Orthorhombic WSnO4 from first principles

This crystal was built from TeSiO4 (Cmmm; itself made from SiO2 by substitution) by replacing Si by Sn, then replacing Te by W.

Method
The geometry is from PBEsol (VASP, 520 eV cutoff) under symmetry constraints. Values from the machine-learned potential PET-OMAD-S follow a separate relaxation.

Computing times, on virtual CPUs of a shared server
Method | k-points | One run
PBEsol (VASP) | 7×7×11 | 1.8 min on 1 CPU
PET-OMAD-S | n/a | under 1 s on 1 CPU
One run is the wall time to compute the 6-atom cell from scratch, at fixed geometry with those k-points, plus any analysis of its bands, orbitals and charges, which differs between methods.

The density of states is a broadened average over interpolated bands, and can be 20% or more from the value at the Fermi level itself.

Properties
Method | Formation energy (eV/atom) | Volume per atom (Å³) | Bulk modulus (GPa) | Density of states at E_F (states/eV per atom)
PBEsol | −1.729 | 12.00 | n/a | 0.43
PET-OMAD-S | n/a | 11.91 | 188 | n/a

It has no band gap in PBEsol, and the states at the Fermi level are mainly W d.

Stability
At 0 K, PET-OMAD-S finds it unstable, with imaginary vibration in a supercell of 48 atoms (down to 279i cm⁻¹).

Structure
The crystal is orthorhombic (Cmmm). Its primitive cell in POSCAR format:
WSnO4
1.0
3.5073 -3.4015 0
3.5073 3.4015 0
0 0 3.0168
O Sn W
4 1 1
Direct
0.2854 0.7146 0
0.2 0.2 0.5
0.7146 0.2854 0
0.8 0.8 0.5
0.5 0.5 0.5
0 0 0